Relaxed structures: CsCrP2S7

In CsCrP2S7, every P atom was replaced by As or Sb. Each began in the structure of CsCrP2S7, and the atoms and the lattice relaxed within its symmetry.

CsCrP2S7 (C2), spin-polarized, relaxed in HSE06:
{"group": "C2", "cell": {"a": 8.611, "b": 9.718, "c": 7.15, "beta": 96.57}, "sites": [["Cr", "2b", 0, 0.5899, 0.5], ["Cs", "2a", 0, 0.9988, 0], ["P", "4c", 0.2003, 0.2431, 0.5685], ["S", "2b", 0, 0.1161, 0.5], ["S", "4c", 0.1439, 0.4166, 0.6988], ["S", "4c", 0.1649, 0.6198, 0.2512], ["S", "4c", 0.1783, 0.7585, 0.656]]}

CsCrP2S7 (C2), spin-polarized, relaxed in PBEsol:
{"group": "C2", "cell": {"a": 8.552, "b": 9.509, "c": 6.84, "beta": 97.0}, "sites": [["Cr", "2b", 0, 0.5902, 0.5], ["Cs", "2a", 0, 0.0023, 0], ["P", "4c", 0.201, 0.2425, 0.5711], ["S", "2b", 0, 0.1089, 0.5], ["S", "4c", 0.1414, 0.4197, 0.7078], ["S", "4c", 0.1593, 0.6168, 0.2406], ["S", "4c", 0.1769, 0.7606, 0.6638]]}

CsCrAs2S7 (C2), spin-polarized, not the ground state, relaxed in PBEsol:
{"group": "C2", "cell": {"a": 8.878, "b": 9.776, "c": 6.84, "beta": 96.52}, "sites": [["As", "4c", 0.2027, 0.2451, 0.5684], ["Cr", "2b", 0, 0.5918, 0.5], ["Cs", "2a", 0, 0.9907, 0], ["S", "2b", 0, 0.1033, 0.5], ["S", "4c", 0.1438, 0.433, 0.7079], ["S", "4c", 0.1515, 0.6147, 0.2355], ["S", "4c", 0.1627, 0.7547, 0.6765]]}

CsCrAs2S7 (C2), spin-polarized, not the ground state, relaxed in r2SCAN:
{"group": "C2", "cell": {"a": 8.935, "b": 9.888, "c": 6.964, "beta": 96.68}, "sites": [["As", "4c", 0.2027, 0.2445, 0.5693], ["Cr", "2b", 0, 0.5918, 0.5], ["Cs", "2a", 0, 0.9937, 0], ["S", "2b", 0, 0.1069, 0.5], ["S", "4c", 0.1417, 0.4267, 0.7084], ["S", "4c", 0.1547, 0.6162, 0.2374], ["S", "4c", 0.1681, 0.7566, 0.6723]]}

CsCrSb2S7 (C2), spin-polarized, relaxed in PBEsol:
{"group": "C2", "cell": {"a": 9.35, "b": 10.156, "c": 6.887, "beta": 98.11}, "sites": [["Cr", "2b", 0, 0.5953, 0.5], ["Cs", "2a", 0, 0.9761, 0], ["S", "2b", 0, 0.0967, 0.5], ["S", "4c", 0.1362, 0.6135, 0.23], ["S", "4c", 0.1445, 0.4442, 0.709], ["S", "4c", 0.152, 0.7507, 0.6918], ["Sb", "4c", 0.2058, 0.248, 0.5626]]}

CsCrSb2S7 (C2), spin-polarized, relaxed in r2SCAN:
{"group": "C2", "cell": {"a": 9.404, "b": 10.257, "c": 7.016, "beta": 97.47}, "sites": [["Cr", "2b", 0, 0.5949, 0.5], ["Cs", "2a", 0, 0.9815, 0], ["S", "2b", 0, 0.1017, 0.5], ["S", "4c", 0.1405, 0.4377, 0.7111], ["S", "4c", 0.1431, 0.6123, 0.233], ["S", "4c", 0.1557, 0.7537, 0.6865], ["Sb", "4c", 0.2059, 0.2476, 0.565]]}

CsCrAs2S7 (C2), held on the lattice of CsCrP2S7, spin-polarized, relaxed in HSE06:
{"group": "C2", "cell": {"a": 8.612, "b": 9.717, "c": 7.149, "beta": 96.54}, "sites": [["As", "4c", 0.2018, 0.2437, 0.5713], ["Cr", "2b", 0, 0.5909, 0.5], ["Cs", "2a", 0, 0.0039, 0], ["S", "2b", 0, 0.1008, 0.5], ["S", "4c", 0.1372, 0.425, 0.7107], ["S", "4c", 0.1532, 0.6141, 0.2395], ["S", "4c", 0.1696, 0.7599, 0.6662]]}

CsCrAs2S7 (C2), held on the lattice of CsCrP2S7, spin-polarized, relaxed in PBEsol:
{"group": "C2", "cell": {"a": 8.552, "b": 9.509, "c": 6.84, "beta": 97.0}, "sites": [["As", "4c", 0.2009, 0.2429, 0.5739], ["Cr", "2b", 0, 0.5923, 0.5], ["Cs", "2a", 0, 0.0063, 0], ["S", "2b", 0, 0.0896, 0.5], ["S", "4c", 0.1341, 0.4294, 0.72], ["S", "4c", 0.1467, 0.6119, 0.228], ["S", "4c", 0.1681, 0.7621, 0.6746]]}

CsCrAs2S7 (C2), held on the lattice of CsCrP2S7, spin-polarized, relaxed in r2SCAN:
{"group": "C2", "cell": {"a": 8.635, "b": 9.655, "c": 6.949, "beta": 96.97}, "sites": [["As", "4c", 0.2017, 0.2429, 0.574], ["Cr", "2b", 0, 0.5916, 0.5], ["Cs", "2a", 0, 0.0062, 0], ["S", "2b", 0, 0.0964, 0.5], ["S", "4c", 0.1354, 0.4247, 0.7178], ["S", "4c", 0.1504, 0.6141, 0.2304], ["S", "4c", 0.1719, 0.7616, 0.6715]]}
